Relaxed structures: LaRu2

One point defect at a time was put into LaRu2: Ru vacancy; La vacancy; Ru-on-La antisite. The perfect cell has 24 atoms. Its lattice was held, and the atoms relaxed.

LaRu2 (Fd-3m), relaxed in LDA (Quantum ESPRESSO):
{"group": "Fd-3m", "origin": 2, "cell": {"a": 7.549}, "sites": [["La", "8a", 0.125, 0.125, 0.125], ["Ru", "16d", 0, 0, 0.5]]}

A neutral Ru vacancy in LaRu2 (Fd-3m), 24-atom cell, relaxed in LDA (Quantum ESPRESSO):
{"group": "R-3m", "cell": {"a": 10.676, "c": 13.076}, "sites": [["La", "6c", 0, 0, 0.119], ["La", "18h", 0.008, 0.504, 0.1258], ["Ru", "9d", 0, 0.5, 0.5], ["Ru", "18f", 0, 0.2567, 0], ["Ru", "18h", 0.0813, 0.1626, 0.6743]]}

A neutral La vacancy in LaRu2 (Fd-3m), 24-atom cell, relaxed in LDA (Quantum ESPRESSO):
{"group": "P-43m", "cell": {"a": 7.549}, "sites": [["La", "3d", 0, 0, 0.5], ["La", "4e", 0.2666, 0.2666, 0.7334], ["Ru", "4e", 0.1231, 0.1231, 0.1231], ["Ru", "12i", 0.1313, 0.3772, 0.3772]]}

A neutral Ru-on-La antisite in LaRu2 (Fd-3m), 24-atom cell, relaxed in LDA (Quantum ESPRESSO):
{"group": "P-43m", "cell": {"a": 7.549}, "sites": [["La", "3d", 0, 0, 0.5], ["La", "4e", 0.2495, 0.2495, 0.7505], ["Ru", "1b", 0.5, 0.5, 0.5], ["Ru", "4e", 0.1272, 0.1272, 0.1272], ["Ru", "12i", 0.1445, 0.3856, 0.3856]]}
